Relaxed structures: KCl

The outermost plane of K on both faces of a (110) film of KCl was replaced by Na, Rb or Cs. The film has 8 atoms in its cell. They relaxed, at the in-plane lattice that an earlier step gave it.

A (110) film of KCl, about 9 Å thick, relaxed in PBEsol (GPAW):
8
Lattice="4.3961 0 0 0 6.217 0 0 0 19.6274" pbc="T T F"
Cl 2.198 0 6.538
K 2.198 3.108 6.625
K 0 0 8.633
Cl 0 3.108 8.691
Cl 2.198 0 10.937
K 2.198 3.108 10.994
K 0 0 13.002
Cl 0 3.108 13.089

A (110) film of KCl, about 9 Å thick, relaxed in PBEsol+D3(BJ) (VASP):
8
Lattice="4.3961 0 0 0 6.217 0 0 0 19.6274" pbc="T T F"
Cl 2.198 0 6.582
K 2.198 3.108 6.67
K 0 0 8.659
Cl 0 3.108 8.719
Cl 2.198 0 10.909
K 2.198 3.108 10.968
K 0 0 12.957
Cl 0 3.108 13.045

A (110) film of KCl, about 9 Å thick, with Na for the outermost K, relaxed in PBEsol (GPAW):
8
Lattice="4.3961 0 0 0 6.217 0 0 0 19.5503" pbc="T T F"
Cl 2.198 0 6.668
Na 2.198 3.108 6.899
Cl 0 3.108 8.504
K 0 0 8.633
K 2.198 3.108 10.917
Cl 2.198 0 11.046
Na 0 0 12.652
Cl 0 3.108 12.882

A (110) film of KCl, about 9 Å thick, with Rb for the outermost K, relaxed in PBEsol (GPAW):
8
Lattice="4.3961 0 0 0 6.217 0 0 0 19.5503" pbc="T T F"
Cl 2.198 0 6.449
Rb 2.198 3.108 6.428
K 0 0 8.594
Cl 0 3.108 8.688
Cl 2.198 0 10.862
K 2.198 3.108 10.957
Rb 0 0 13.122
Cl 0 3.108 13.101

A (110) film of KCl, about 9 Å thick, with Cs for the outermost K, relaxed in PBEsol (GPAW):
8
Lattice="4.3961 0 0 0 6.217 0 0 0 19.5503" pbc="T T F"
Cs 2.198 3.108 6.142
Cl 2.198 0 6.533
Cl 0 3.108 8.624
K 0 0 8.681
Cl 2.198 0 10.926
K 2.198 3.108 10.869
Cl 0 3.108 13.017
Cs 0 0 13.408

A (110) film of KCl, about 9 Å thick, with Cs for the outermost K, relaxed in PBEsol+D3(BJ) (VASP):
8
Lattice="4.3961 0 0 0 6.217 0 0 0 19.5503" pbc="T T F"
Cs 2.198 3.108 6.196
Cl 2.198 0 6.581
Cl 0 3.108 8.649
K 0 0 8.704
K 2.198 3.108 10.846
Cl 2.198 0 10.901
Cl 0 3.108 12.97
Cs 0 0 13.354
